Relaxed structures: In4As3P

In In4As3P, one P atom in 4 was replaced by Si, Ge or Se. All runs used one cell of 32 atoms, in which the atoms and the lattice relaxed.

Si substituting for P in In4As3P (P-43m), 1 in 4, spin-polarized, relaxed in PBE (VASP):
{"group": "I-43m", "cell": {"a": 12.285}, "sites": [["As", "24g", 0.001, 0.2507, 0.2507], ["In", "8c", 0.1225, 0.1225, 0.1225], ["In", "24g", 0.1221, 0.1221, 0.6236], ["P", "6b", 0, 0, 0.5], ["Si", "2a", 0, 0, 0]]}

Ge substituting for P in In4As3P (P-43m), 1 in 4, spin-polarized, relaxed in PBE (VASP):
{"group": "I-43m", "cell": {"a": 12.3}, "sites": [["As", "24g", 0.0006, 0.2512, 0.2512], ["Ge", "2a", 0, 0, 0], ["In", "8c", 0.1244, 0.1244, 0.1244], ["In", "24g", 0.1219, 0.1219, 0.6235], ["P", "6b", 0, 0, 0.5]]}

Se substituting for P in In4As3P (P-43m), 1 in 4, relaxed in PBE (VASP):
{"group": "I-43m", "cell": {"a": 12.336}, "sites": [["As", "24g", 0.0018, 0.2513, 0.7487], ["In", "8c", 0.1312, 0.1312, 0.1312], ["In", "24g", 0.1219, 0.3778, 0.3778], ["P", "6b", 0, 0, 0.5], ["Se", "2a", 0, 0, 0]]}
